Relaxed structures: IrRh2

Films of IrRh2 with (11-20) faces were cut to different thicknesses. Each has the bulk's composition, and bare surfaces. Indices refer to the conventional cell of the ordered crystal (P-3m1). On the cubic axes of the simpler crystal in which Rh and Ir aren't told apart, (11-20) is of the type {110}. The in-plane lattice was held at the bulk's, and all atoms relaxed.

IrRh2 (P-3m1), relaxed in PBE (GPAW):
{"group": "P-3m1", "cell": {"a": 2.719, "c": 6.671}, "sites": [["Ir", "1a", 0, 0, 0], ["Rh", "2d", "1/3", "2/3", 0.3321]]}

The (11-20) surface of IrRh2 (P-3m1), 4.1 Å film, relaxed in PBE (GPAW):
9
Lattice="6.6708 0 0 0 4.7094 0 0 0 15.7169" pbc="T T F"
Rh 4.492 0.804 6.597
Ir 0 2.355 6.622
Rh 2.179 3.905 6.597
Ir 0 0 7.858
Rh 2.242 1.556 7.858
Rh 4.429 3.154 7.858
Rh 4.492 0.804 9.12
Ir 0 2.355 9.095
Rh 2.179 3.905 9.12

The (11-20) surface of IrRh2 (P-3m1), 5.4 Å film, relaxed in PBE (GPAW):
12
Lattice="6.6708 0 0 0 4.7094 0 0 0 17.0754" pbc="T T F"
Rh 4.477 0.86 6.61
Rh 2.194 3.849 6.61
Ir 0 2.355 6.738
Ir 0 0 7.659
Rh 2.231 1.502 7.772
Rh 4.44 3.208 7.772
Rh 4.44 0.853 9.304
Rh 2.231 3.856 9.304
Ir 0 2.355 9.416
Ir 0 0 10.337
Rh 2.194 1.495 10.465
Rh 4.477 3.215 10.465

The (11-20) surface of IrRh2 (P-3m1), 6.8 Å film, relaxed in PBE (GPAW):
15
Lattice="6.6708 0 0 0 4.7094 0 0 0 18.4338" pbc="T T F"
Rh 4.487 0.81 6.6
Rh 2.184 3.899 6.6
Ir 0 2.355 6.653
Ir 0 0 7.795
Rh 2.232 1.549 7.803
Rh 4.438 3.16 7.803
Rh 4.459 0.791 9.217
Ir 0 2.355 9.217
Rh 2.212 3.918 9.217
Ir 0 0 10.639
Rh 2.232 1.549 10.63
Rh 4.438 3.16 10.63
Rh 4.487 0.81 11.833
Ir 0 2.355 11.781
Rh 2.184 3.899 11.833
